Relaxed structures: La2ZnPtO6

In La2ZnPtO6, one O atom in 24 (site 3 of 3) was replaced by S or Se. All runs used one cell of 40 atoms, in which the atoms and the lattice relaxed.

La2ZnPtO6 (P21/c), relaxed in HSE06:
{"group": "P2_1/c", "cell": {"a": 5.565, "b": 5.725, "c": 9.665, "beta": 125.12}, "sites": [["La", "4e", 0.2624, 0.5536, 0.2496], ["O", "4e", 0.1637, 0.5253, 0.7544], ["O", "4e", 0.2565, 0.2, 0.5475], ["O", "4e", 0.3525, 0.7115, 0.5493], ["Pt", "2d", 0.5, 0, 0.5], ["Zn", "2a", 0, 0, 0]]}

La2ZnPtO6 (P21/c), relaxed in r2SCAN+rVV10:
{"group": "P2_1/c", "cell": {"a": 5.58, "b": 5.663, "c": 9.675, "beta": 125.18}, "sites": [["La", "4e", 0.2391, 0.5476, 0.2496], ["O", "4e", 0.1635, 0.7048, 0.9541], ["O", "4e", 0.2507, 0.2105, 0.9533], ["O", "4e", 0.3386, 0.5188, 0.7522], ["Pt", "2d", 0.5, 0, 0.5], ["Zn", "2a", 0, 0, 0]]}

La2ZnPtO6 (P21/c), relaxed in r2SCAN0+SOC:
{"group": "P2_1/c", "cell": {"a": 5.564, "b": 5.664, "c": 9.653, "beta": 125.2}, "sites": [["La", "4e", 0.2389, 0.5477, 0.2497], ["O", "4e", 0.1659, 0.7032, 0.9545], ["O", "4e", 0.2525, 0.2127, 0.9534], ["O", "4e", 0.3403, 0.5213, 0.754], ["Pt", "2d", 0.5, 0, 0.5], ["Zn", "2a", 0, 0, 0]]}

S substituting for O (site 3 of 3) in La2ZnPtO6 (P21/c), 1 in 24, relaxed in HSE06:
40
Lattice="5.5813 5.7927 -0.0016 -5.6197 5.8295 -0.0453 5.6281 -0.0505 7.9876" pbc="T T T"
Zn 5.551 5.792 0.014
Pt -2.766 8.61 -0.003
Pt 2.738 8.701 -0.015
O -1.237 4.038 0.373
O -1.726 6.922 0.446
O 3.889 7.067 0.402
O -1.135 9.777 0.367
La -0.067 2.611 1.943
O 2.28 8.812 1.94
O 2.314 3.008 1.974
La -2.774 5.431 1.982
O 6.087 5.981 2.025
La -0.066 8.347 1.954
La 2.927 5.52 2.052
O 0.534 5.959 2.052
O -1.103 4.147 3.576
O 4.523 4.11 3.586
O -1.609 6.977 3.59
O 3.997 6.975 3.601
Zn 2.774 2.956 3.926
Pt 0.01 5.803 3.967
Pt 5.594 5.792 3.975
Zn 2.822 8.686 4.014
O 7.236 4.63 4.318
O 1.631 4.655 4.328
O 1.112 7.465 4.353
O 6.681 7.47 4.355
La 8.402 6.258 5.755
La 5.606 3.14 5.894
O -0.499 5.648 5.937
O 5.021 5.567 5.894
O 3.258 2.812 5.992
La 2.686 6.064 5.98
O 3.377 8.393 6.029
La 5.668 9.017 5.984
O 6.809 1.654 7.586
O 1.7 4.531 7.604
S 7.341 4.577 7.602
O 6.707 7.54 7.556
Zn 5.458 5.836 7.919

S substituting for O (site 3 of 3) in La2ZnPtO6 (P21/c), 1 in 24, relaxed in PBEsol:
40
Lattice="5.5463 5.7782 0.0007 -5.5856 5.816 -0.0535 5.6009 -0.0551 7.9588" pbc="T T T"
Zn 5.512 5.777 0.018
Pt -2.75 8.594 -0.012
Pt 2.716 8.675 -0.019
O -1.21 4.028 0.355
O -1.719 6.89 0.441
O 3.869 7.037 0.406
O -1.111 9.769 0.364
La -0.063 2.6 1.933
La -0.07 8.306 1.936
O 2.272 8.767 1.95
O 2.303 2.998 1.984
La -2.753 5.4 1.97
O 0.53 5.916 2.018
O 6.055 5.962 2.002
La 2.925 5.494 2.052
O -1.1 4.123 3.556
O 4.503 4.079 3.573
O -1.615 6.969 3.555
O 3.968 6.97 3.59
Zn 2.768 2.942 3.915
Pt 0.009 5.789 3.945
Pt 5.567 5.775 3.962
Zn 2.805 8.666 3.998
O 1.635 4.635 4.311
O 7.214 4.603 4.313
O 1.115 7.456 4.328
O 6.645 7.469 4.336
La 8.347 6.252 5.735
O 3.234 2.827 5.949
La 5.583 3.138 5.88
O -0.496 5.648 5.926
O 4.993 5.553 5.886
La 2.669 6.056 5.955
O 3.36 8.379 5.982
La 5.641 9.009 5.955
O 6.653 7.503 7.517
O 6.752 1.643 7.556
O 1.688 4.529 7.572
S 7.304 4.578 7.584
Zn 5.433 5.811 7.888

S substituting for O (site 3 of 3) in La2ZnPtO6 (P21/c), 1 in 24, relaxed in r2SCAN:
40
Lattice="5.601 5.7661 -0.0024 -5.6494 5.8124 -0.0476 5.6539 -0.0572 8.0082" pbc="T T T"
Zn 5.571 5.762 0.014
Pt -2.785 8.582 -0.008
Pt 2.74 8.664 -0.018
O -1.244 4.04 0.363
O -1.722 6.893 0.436
O 3.921 7.028 0.38
O -1.144 9.766 0.36
La -0.058 2.625 1.949
O 2.338 2.971 1.993
La -2.801 5.433 1.985
O 0.511 5.912 2.036
O 6.093 5.937 2.016
La -0.066 8.336 1.954
O 2.303 8.746 1.959
La 2.932 5.521 2.059
O -1.138 4.128 3.596
O 4.516 4.084 3.608
O -1.622 6.979 3.602
O 4.016 6.969 3.618
Zn 2.79 2.937 3.937
Pt 0.004 5.783 3.973
Pt 5.616 5.764 3.987
Zn 2.823 8.653 4.023
O 1.63 4.615 4.325
O 7.266 4.581 4.325
O 1.138 7.441 4.345
O 6.731 7.444 4.352
La 8.441 6.212 5.775
La 5.623 3.093 5.911
O 5.055 5.558 5.927
O 3.249 2.828 5.99
O -0.491 5.651 5.964
La 2.706 6.011 5.994
O 3.37 8.369 6.023
La 5.676 8.96 5.989
O 6.837 1.614 7.611
O 1.683 4.518 7.643
S 7.349 4.549 7.633
O 6.719 7.49 7.578
Zn 5.482 5.803 7.945

S substituting for O (site 3 of 3) in La2ZnPtO6 (P21/c), 1 in 24, relaxed in r2SCAN+rVV10:
40
Lattice="5.5871 5.7274 -0.0042 -5.6418 5.7794 -0.049 5.643 -0.0622 7.9831" pbc="T T T"
Zn 5.557 5.721 0.013
Pt -2.784 8.529 -0.011
Pt 2.728 8.609 -0.021
O -1.246 4.021 0.358
O -1.72 6.851 0.434
O 3.914 6.98 0.36
O -1.149 9.714 0.353
La -0.054 2.621 1.943
La -0.067 8.295 1.946
O 2.338 2.942 1.987
La -2.804 5.409 1.981
O 0.499 5.861 2.02
O 6.072 5.888 2.007
O 2.304 8.67 1.955
La 2.921 5.497 2.051
O -1.148 4.102 3.589
O 4.498 4.056 3.6
O -1.619 6.946 3.592
O 4.012 6.931 3.61
Zn 2.787 2.914 3.923
Pt -0.001 5.747 3.956
Pt 5.604 5.724 3.975
Zn 2.812 8.598 4.011
O 7.247 4.539 4.311
O 1.619 4.579 4.302
O 1.141 7.391 4.321
O 6.723 7.395 4.33
La 8.424 6.164 5.76
La 5.609 3.055 5.894
O 5.049 5.528 5.912
O -0.486 5.629 5.943
O 3.23 2.829 5.968
La 2.702 5.955 5.974
O 3.354 8.316 5.999
La 5.655 8.892 5.962
O 6.824 1.592 7.589
O 1.669 4.488 7.631
S 7.326 4.512 7.61
O 6.701 7.432 7.552
Zn 5.468 5.761 7.922

S substituting for O (site 3 of 3) in La2ZnPtO6 (P21/c), 1 in 24, relaxed in r2SCAN0+SOC:
40
Lattice="5.5761 5.7288 -0.0036 -5.6288 5.7791 -0.0429 5.6271 -0.0568 7.9618" pbc="T T T"
Zn 5.548 5.723 0.012
Pt -2.775 8.526 -0.005
Pt 2.726 8.613 -0.016
O -1.155 9.698 0.349
O -1.258 4.02 0.367
O -1.721 6.864 0.434
O 3.897 6.994 0.36
La -0.056 2.617 1.938
La -0.07 8.3 1.95
O 2.293 8.694 1.938
O 2.337 2.949 1.97
La -2.797 5.411 1.98
La 2.91 5.496 2.044
O 0.498 5.885 2.036
O 6.054 5.895 2.016
O -1.133 4.114 3.584
O 4.492 4.074 3.593
O -1.603 6.935 3.599
O 4.007 6.92 3.602
Zn 2.775 2.921 3.915
Pt 0.001 5.748 3.95
Pt 5.588 5.729 3.965
Zn 2.808 8.597 4.001
O 1.608 4.591 4.29
O 7.216 4.555 4.295
O 1.126 7.383 4.318
O 6.701 7.383 4.322
La 8.405 6.167 5.747
La 5.595 3.064 5.873
O 5.037 5.529 5.885
O -0.481 5.617 5.917
O 3.228 2.81 5.97
La 2.692 5.963 5.963
O 3.345 8.314 6.003
La 5.643 8.893 5.954
O 6.703 7.448 7.541
O 6.82 1.605 7.577
O 1.674 4.48 7.611
S 7.31 4.509 7.587
Zn 5.449 5.772 7.904

Se substituting for O (site 3 of 3) in La2ZnPtO6 (P21/c), 1 in 24, relaxed in HSE06:
40
Lattice="5.5836 5.805 -0.001 -5.636 5.8553 -0.066 5.6526 -0.0709 8.0491" pbc="T T T"
Zn 5.529 5.809 0.023
Pt -2.767 8.612 -0.007
Pt 2.729 8.712 -0.024
O -1.25 4.036 0.359
O 3.906 7.102 0.445
O -1.129 9.779 0.359
O -1.749 6.914 0.469
La -0.063 2.628 1.945
La -0.07 8.345 1.941
O 2.279 8.82 1.934
O 2.322 3.011 1.99
La -2.795 5.418 1.972
O 6.093 6.002 2.046
La 2.951 5.551 2.109
O 0.549 5.964 2.085
O 4.538 4.111 3.607
O -1.112 4.169 3.589
O -1.588 7.001 3.577
O 4.017 7.008 3.629
Zn 2.772 2.981 3.936
Pt 0.02 5.816 3.989
Pt 5.601 5.804 3.997
Zn 2.838 8.703 4.048
O 7.244 4.632 4.327
O 1.636 4.663 4.36
O 1.128 7.477 4.383
O 6.692 7.486 4.379
La 8.454 6.289 5.699
La 5.605 3.133 5.911
O 4.994 5.557 5.906
O 3.266 2.806 6.03
O -0.487 5.655 5.975
La 2.656 6.074 6.027
La 5.681 9.032 6.034
O 3.401 8.377 6.08
O 6.83 1.634 7.646
O 6.698 7.55 7.605
O 1.712 4.516 7.655
Se 7.393 4.634 7.652
Zn 5.408 5.853 7.905

Se substituting for O (site 3 of 3) in La2ZnPtO6 (P21/c), 1 in 24, relaxed in PBEsol:
40
Lattice="5.5488 5.7901 -0.0003 -5.5987 5.8381 -0.0781 5.6255 -0.0777 8.0227" pbc="T T T"
Zn 5.489 5.792 0.028
Pt -2.75 8.598 -0.021
Pt 2.711 8.68 -0.033
O -1.215 4.019 0.332
O -1.101 9.768 0.351
O -1.748 6.88 0.46
O 3.893 7.072 0.454
La -0.055 2.619 1.937
La -0.068 8.297 1.914
O 2.277 8.767 1.94
O 2.314 3.008 1.999
La -2.776 5.381 1.954
O 0.542 5.906 2.044
O 6.061 5.984 2.021
La 2.955 5.524 2.115
O -1.593 6.988 3.527
O -1.112 4.143 3.569
O 4.522 4.076 3.593
O 3.992 7.002 3.625
Zn 2.771 2.965 3.925
Pt 0.019 5.797 3.964
Pt 5.575 5.783 3.984
Zn 2.821 8.682 4.028
O 1.64 4.639 4.344
O 7.222 4.6 4.321
O 1.133 7.464 4.351
O 6.657 7.483 4.357
La 8.407 6.279 5.668
La 5.589 3.132 5.902
O 4.963 5.537 5.896
O 3.244 2.817 5.984
O -0.476 5.649 5.964
La 2.638 6.066 6.002
O 3.38 8.365 6.029
La 5.657 9.015 6.004
O 6.769 1.631 7.619
O 1.702 4.507 7.623
Se 7.367 4.651 7.637
O 6.648 7.505 7.565
Zn 5.371 5.807 7.884

Se substituting for O (site 3 of 3) in La2ZnPtO6 (P21/c), 1 in 24, relaxed in r2SCAN:
40
Lattice="5.6042 5.7834 -0.0052 -5.6666 5.8429 -0.0673 5.6763 -0.0791 8.0572" pbc="T T T"
Zn 5.556 5.782 0.02
Pt -2.784 8.59 -0.013
Pt 2.731 8.683 -0.03
O -1.255 4.039 0.345
O 3.937 7.068 0.412
O -1.137 9.778 0.351
O -1.749 6.89 0.462
La -0.056 2.641 1.95
La -0.069 8.342 1.937
O 2.343 2.981 2.005
La -2.825 5.423 1.975
O 6.098 5.965 2.029
O 2.306 8.76 1.951
La 2.958 5.554 2.107
O 0.523 5.92 2.059
O 4.531 4.089 3.621
O -1.149 4.152 3.608
O -1.604 7.01 3.584
O 4.035 7.005 3.642
Zn 2.788 2.963 3.94
Pt 0.011 5.8 3.986
Pt 5.623 5.779 4.003
Zn 2.836 8.678 4.05
O 1.633 4.629 4.348
O 7.275 4.585 4.324
O 1.151 7.459 4.362
O 6.739 7.465 4.365
La 8.492 6.251 5.711
La 5.62 3.087 5.918
O 5.029 5.548 5.933
O 3.25 2.827 6.015
O -0.481 5.664 5.993
La 2.679 6.026 6.03
La 5.688 8.984 6.024
O 3.394 8.356 6.062
O 6.706 7.508 7.614
O 6.858 1.596 7.658
O 1.694 4.508 7.686
Se 7.399 4.605 7.662
Zn 5.431 5.819 7.934

Se substituting for O (site 3 of 3) in La2ZnPtO6 (P21/c), 1 in 24, relaxed in r2SCAN+rVV10:
40
Lattice="5.5909 5.7459 -0.0088 -5.659 5.8107 -0.0683 5.664 -0.0849 8.0248" pbc="T T T"
Zn 5.545 5.741 0.016
Pt -2.781 8.538 -0.016
Pt 2.718 8.63 -0.035
O -1.257 4.02 0.341
O -1.141 9.728 0.343
O 3.93 7.021 0.384
O -1.747 6.849 0.462
La -0.053 2.637 1.943
La -0.069 8.303 1.928
O 2.308 8.682 1.945
O 2.342 2.956 1.996
La -2.829 5.398 1.971
O 0.509 5.869 2.035
O 6.076 5.918 2.016
La 2.947 5.532 2.093
O -1.158 4.127 3.598
O 4.514 4.061 3.61
O -1.603 6.98 3.57
O 4.032 6.967 3.631
Zn 2.785 2.94 3.922
Pt 5.611 5.74 3.987
Pt 0.005 5.766 3.963
Zn 2.822 8.624 4.034
O 7.257 4.544 4.304
O 1.62 4.593 4.318
O 1.153 7.411 4.331
O 6.731 7.418 4.336
La 8.473 6.209 5.693
La 5.604 3.045 5.896
O 5.025 5.516 5.915
O 3.228 2.833 5.986
O -0.478 5.643 5.965
La 2.679 5.968 6.004
O 3.378 8.301 6.03
La 5.666 8.918 5.988
O 6.844 1.573 7.628
Se 7.375 4.565 7.627
O 6.688 7.451 7.577
O 1.678 4.479 7.669
Zn 5.419 5.775 7.914

Se substituting for O (site 3 of 3) in La2ZnPtO6 (P21/c), 1 in 24, relaxed in r2SCAN0+SOC:
40
Lattice="5.5809 5.7472 -0.0063 -5.6485 5.8116 -0.0596 5.6494 -0.0772 8.0021" pbc="T T T"
Zn 5.539 5.744 0.015
Pt -2.774 8.534 -0.006
Pt 2.715 8.639 -0.025
O -1.152 9.714 0.345
O -1.273 4.024 0.356
O 3.908 7.034 0.379
O -1.743 6.866 0.463
La -0.06 2.63 1.936
La -0.069 8.312 1.936
O 2.297 8.713 1.933
O 2.337 2.956 1.979
La -2.821 5.407 1.974
O 6.058 5.923 2.026
La 2.935 5.528 2.082
O 0.513 5.902 2.055
O -1.143 4.141 3.593
O 4.506 4.081 3.603
O -1.587 6.972 3.587
O 4.024 6.955 3.619
Zn 2.771 2.946 3.912
Pt 5.595 5.745 3.977
Pt 0.008 5.769 3.961
Zn 2.82 8.625 4.027
O 1.61 4.606 4.308
O 7.228 4.565 4.289
O 1.138 7.405 4.334
O 6.709 7.405 4.333
La 8.452 6.213 5.691
La 5.586 3.055 5.871
O 5.015 5.522 5.89
O -0.476 5.634 5.94
O 3.224 2.817 5.989
La 2.671 5.978 5.991
O 3.374 8.3 6.037
La 5.656 8.922 5.982
O 6.845 1.583 7.613
O 1.683 4.477 7.65
Se 7.352 4.553 7.604
O 6.69 7.473 7.571
Zn 5.406 5.791 7.895
